Computed properties of Sn9Si3O16 (C222)

This crystal was built from Pb3O4 (P42/mbc) by replacing 75% of the Pb by Sn in an ordered pattern, then replacing Pb by Si.

Method
We optimised the atoms and lattice with plane-wave r2SCAN in our DFT code, keeping the symmetry. We then ran SCAN (VASP) on the result. For comparison we relaxed it with PBEsol (our DFT code) and the machine-learned potential MACE-MPA-0.

Computing times, on virtual CPUs of a shared Intel Xeon (Granite Rapids) server
Method | k-points | One run
r2SCAN (our DFT code) | 3×3×3 | 1.9 min on 4 CPUs
r2SCAN (VASP) | 3×3×3 | not given
PBEsol (our DFT code) | 3×3×3 | 1.8 min on 2 CPUs
SCAN (VASP) | 3×3×3 | not given
MACE-MPA-0 | n/a | under 1 s on 1 CPU
One run is the wall time to compute the 28-atom cell from scratch, at fixed geometry with those k-points, plus any analysis of its bands, orbitals and charges, which differs between methods.

Structure
The crystal is orthorhombic, C222 (No. 21), with a = 11.734 Å, b = 11.979 Å, c = 5.728 Å. Its sites are O 8l (0.1096, 0.5087, 0.277), 4g (0, 0.3269, 0), 4f (0.1500, 0, 1/2), 8l (0.0078, 0.0995, 0.252), 4h (0, 0.3471, 1/2), 4e (0.1508, 0, 0); Sn 8l (0.2324, 0.0994, 0.255), 8l (0.0982, 0.2552, 0.739), 2b (0, 1/2, 0); Si 2d (0, 0, 1/2), 2c (0, 1/2, 1/2), 2a (0, 0, 0). Si has 6 O at 1.76 to 1.87 Å.

Stability
At 0 K, MACE-MPA-0 finds no imaginary vibration in a supercell of 56 atoms.

Properties
Property | Method and value
Band gap (eV) | r2SCAN gives 1.52, PBEsol gives 1.09, SCAN gives 1.47
Formation energy (eV/atom) | r2SCAN gives −1.827, PBEsol gives −1.778, MACE-MPA-0 gives −1.855
Volume per atom (Å³) | r2SCAN gives 14.38, PBEsol gives 14.27, MACE-MPA-0 gives 14.91
Bulk modulus (GPa) | MACE-MPA-0 gives 69
Harmonic-mean electron mass (m_e) | SCAN gives 0.492
Harmonic-mean hole mass (m_e) | PBEsol gives 1.54

In r2SCAN the gap is nearly direct; the valence edge is mainly Sn s and O p.